Relaxed structures: CoNiCu

One point defect at a time was put into CoNiCu: Co vacancy; Ni-on-Co antisite; Ni vacancy. The perfect cell has 27 atoms. Its lattice was held, and the atoms relaxed.

A neutral Co vacancy in CoNiCu (I4mm), 27-atom cell, spin-polarized, relaxed in PBEsol (Quantum ESPRESSO):
{"group": "I4mm", "cell": {"a": 7.394, "c": 10.556}, "sites": [["Co", "8c", 0.1666, 0.1666, 0.5053], ["Co", "8d", 0, 0.3389, 0.0049], ["Cu", "2a", 0, 0, 0.3308], ["Cu", "8c", 0.1659, 0.1659, 0.8364], ["Cu", "8d", 0, 0.3317, 0.3314], ["Ni", "2a", 0, 0, 0.6648], ["Ni", "8c", 0.1638, 0.1638, 0.1578], ["Ni", "8d", 0, 0.3311, 0.664]]}

A neutral Ni-on-Co antisite in CoNiCu (I4mm), 27-atom cell, spin-polarized, relaxed in PBEsol (Quantum ESPRESSO):
{"group": "I4mm", "cell": {"a": 7.394, "c": 10.556}, "sites": [["Co", "8c", 0.166, 0.166, 0.5051], ["Co", "8d", 0, 0.337, 0.0051], ["Cu", "2a", 0, 0, 0.3323], ["Cu", "8c", 0.1669, 0.1669, 0.8337], ["Cu", "8d", 0, 0.3329, 0.3325], ["Ni", "2a", 0, 0, 0.0028], ["Ni", "2a", 0, 0, 0.6631], ["Ni", "8c", 0.1665, 0.1665, 0.1615], ["Ni", "8d", 0, 0.3326, 0.6626]]}

A neutral Ni vacancy in CoNiCu (I4mm), 27-atom cell, spin-polarized, relaxed in PBEsol (Quantum ESPRESSO):
{"group": "I4mm", "cell": {"a": 7.394, "c": 10.556}, "sites": [["Co", "2a", 0, 0, 0.67], ["Co", "8c", 0.1622, 0.1622, 0.1747], ["Co", "8d", 0, 0.3334, 0.6711], ["Cu", "2a", 0, 0, 0.9989], ["Cu", "8c", 0.1661, 0.1661, 0.4983], ["Cu", "8d", 0, 0.3329, 0.9996], ["Ni", "8c", 0.1676, 0.1676, 0.828], ["Ni", "8d", 0, 0.3316, 0.329]]}
